Relaxed structures: LiZnAs

A uniaxial stress strained LiZnAs along [110]. Positive strain is tensile. The atoms and the rest of the lattice relaxed, so that the only stress is the imposed one.

LiZnAs (F-43m), relaxed in WC (GPAW):
{"group": "F-43m", "cell": {"a": 5.895}, "sites": [["As", "4d", 0.25, 0.25, 0.75], ["Li", "4a", 0, 0, 0], ["Zn", "4b", 0, 0, 0.5]]}

LiZnAs (F-43m), relaxed in SCAN+rVV10 (VASP):
{"group": "F-43m", "cell": {"a": 5.871}, "sites": [["As", "4c", 0.25, 0.25, 0.25], ["Li", "4a", 0, 0, 0], ["Zn", "4b", 0, 0, 0.5]]}

LiZnAs (F-43m), -2% uniaxial strain along [110], relaxed in r2SCAN (VASP):
{"group": "Imm2", "cell": {"a": 4.093, "b": 4.186, "c": 5.938}, "sites": [["As", "2b", 0, 0.5, 0.7506], ["Li", "2a", 0, 0, 0.9978], ["Zn", "2a", 0, 0, 0.5016]]}

LiZnAs (F-43m), -2% uniaxial strain along [110], relaxed in PBEsol (Quantum ESPRESSO):
{"group": "Imm2", "cell": {"a": 4.072, "b": 4.164, "c": 5.912}, "sites": [["As", "2b", 0, 0.5, 0.7507], ["Li", "2a", 0, 0, 0.9973], ["Zn", "2a", 0, 0, 0.502]]}

LiZnAs (F-43m), -2% uniaxial strain along [110], relaxed in WC (GPAW):
{"group": "Imm2", "cell": {"a": 4.085, "b": 4.178, "c": 5.93}, "sites": [["As", "2b", 0, 0.5, 0.7509], ["Li", "2a", 0, 0, 0.9972], ["Zn", "2a", 0, 0, 0.5019]]}

LiZnAs (F-43m), -2% uniaxial strain along [110], relaxed in SCAN+rVV10 (VASP):
{"group": "Imm2", "cell": {"a": 4.068, "b": 4.153, "c": 5.917}, "sites": [["As", "2b", 0, 0.5, 0.7514], ["Li", "2a", 0, 0, 0.9977], ["Zn", "2a", 0, 0, 0.5009]]}

LiZnAs (F-43m), -1% uniaxial strain along [110], relaxed in r2SCAN (VASP):
{"group": "Imm2", "cell": {"a": 4.134, "b": 4.181, "c": 5.921}, "sites": [["As", "2b", 0, 0.5, 0.2498], ["Li", "2a", 0, 0, 0.0008], ["Zn", "2a", 0, 0, 0.4994]]}

LiZnAs (F-43m), -1% uniaxial strain along [110], relaxed in PBEsol (Quantum ESPRESSO):
{"group": "Imm2", "cell": {"a": 4.113, "b": 4.16, "c": 5.893}, "sites": [["As", "2b", 0, 0.5, 0.7504], ["Li", "2a", 0, 0, 0.9987], ["Zn", "2a", 0, 0, 0.5009]]}

LiZnAs (F-43m), -1% uniaxial strain along [110], relaxed in WC (GPAW):
{"group": "Imm2", "cell": {"a": 4.126, "b": 4.173, "c": 5.912}, "sites": [["As", "2b", 0, 0.5, 0.2495], ["Li", "2a", 0, 0, 0.0013], ["Zn", "2a", 0, 0, 0.4991]]}

LiZnAs (F-43m), -1% uniaxial strain along [110], relaxed in SCAN+rVV10 (VASP):
{"group": "Imm2", "cell": {"a": 4.11, "b": 4.153, "c": 5.89}, "sites": [["As", "2b", 0, 0.5, 0.7508], ["Li", "2a", 0, 0, 0.9993], ["Zn", "2a", 0, 0, 0.4999]]}

LiZnAs (F-43m), +1% uniaxial strain along [110], relaxed in r2SCAN (VASP):
{"group": "Imm2", "cell": {"a": 4.172, "b": 4.218, "c": 5.891}, "sites": [["As", "2b", 0, 0.5, 0.7502], ["Li", "2a", 0, 0, 0.9993], ["Zn", "2a", 0, 0, 0.5004]]}

LiZnAs (F-43m), +1% uniaxial strain along [110], relaxed in PBEsol (Quantum ESPRESSO):
{"group": "Imm2", "cell": {"a": 4.15, "b": 4.196, "c": 5.859}, "sites": [["As", "2b", 0, 0.5, 0.2496], ["Li", "2a", 0, 0, 0.0012], ["Zn", "2a", 0, 0, 0.4992]]}

LiZnAs (F-43m), +1% uniaxial strain along [110], relaxed in WC (GPAW):
{"group": "Imm2", "cell": {"a": 4.164, "b": 4.21, "c": 5.878}, "sites": [["As", "2b", 0, 0.5, 0.2496], ["Li", "2a", 0, 0, 0.001], ["Zn", "2a", 0, 0, 0.4994]]}

LiZnAs (F-43m), +1% uniaxial strain along [110], relaxed in SCAN+rVV10 (VASP):
{"group": "Imm2", "cell": {"a": 4.147, "b": 4.193, "c": 5.852}, "sites": [["As", "2b", 0, 0.5, 0.7506], ["Li", "2a", 0, 0, 0.9996], ["Zn", "2a", 0, 0, 0.4998]]}

LiZnAs (F-43m), +2% uniaxial strain along [110], relaxed in r2SCAN (VASP):
{"group": "Imm2", "cell": {"a": 4.168, "b": 4.26, "c": 5.874}, "sites": [["As", "2b", 0, 0.5, 0.7505], ["Li", "2a", 0, 0, 0.9987], ["Zn", "2a", 0, 0, 0.5007]]}

LiZnAs (F-43m), +2% uniaxial strain along [110], relaxed in PBEsol (Quantum ESPRESSO):
{"group": "Imm2", "cell": {"a": 4.146, "b": 4.238, "c": 5.843}, "sites": [["As", "2b", 0, 0.5, 0.2491], ["Li", "2a", 0, 0, 0.0024], ["Zn", "2a", 0, 0, 0.4985]]}

LiZnAs (F-43m), +2% uniaxial strain along [110], relaxed in WC (GPAW):
{"group": "Imm2", "cell": {"a": 4.159, "b": 4.251, "c": 5.862}, "sites": [["As", "2b", 0, 0.5, 0.751], ["Li", "2a", 0, 0, 0.9976], ["Zn", "2a", 0, 0, 0.5014]]}

LiZnAs (F-43m), +2% uniaxial strain along [110], relaxed in SCAN+rVV10 (VASP):
{"group": "Imm2", "cell": {"a": 4.146, "b": 4.234, "c": 5.841}, "sites": [["As", "2b", 0, 0.5, 0.751], ["Li", "2a", 0, 0, 0.9985], ["Zn", "2a", 0, 0, 0.5006]]}

LiZnAs (F-43m), +2% uniaxial strain along [110], other dimensions held, relaxed in r2SCAN (VASP):
{"group": "Imm2", "cell": {"a": 4.176, "b": 4.26, "c": 5.906}, "sites": [["As", "2b", 0, 0.5, 0.7504], ["Li", "2a", 0, 0, 0.9992], ["Zn", "2a", 0, 0, 0.5004]]}

LiZnAs (F-43m), +2% uniaxial strain along [110], other dimensions held, relaxed in PBEsol (Quantum ESPRESSO):
{"group": "Imm2", "cell": {"a": 4.155, "b": 4.238, "c": 5.876}, "sites": [["As", "2b", 0, 0.5, 0.7508], ["Li", "2a", 0, 0, 0.9979], ["Zn", "2a", 0, 0, 0.5013]]}

LiZnAs (F-43m), +2% uniaxial strain along [110], other dimensions held, relaxed in WC (GPAW):
{"group": "Imm2", "cell": {"a": 4.168, "b": 4.251, "c": 5.895}, "sites": [["As", "2b", 0, 0.5, 0.751], ["Li", "2a", 0, 0, 0.9978], ["Zn", "2a", 0, 0, 0.5012]]}

LiZnAs (F-43m), +2% uniaxial strain along [110], other dimensions held, relaxed in SCAN+rVV10 (VASP):
{"group": "Imm2", "cell": {"a": 4.151, "b": 4.234, "c": 5.871}, "sites": [["As", "2b", 0, 0.5, 0.2489], ["Li", "2a", 0, 0, 0.0026], ["Zn", "2a", 0, 0, 0.4985]]}
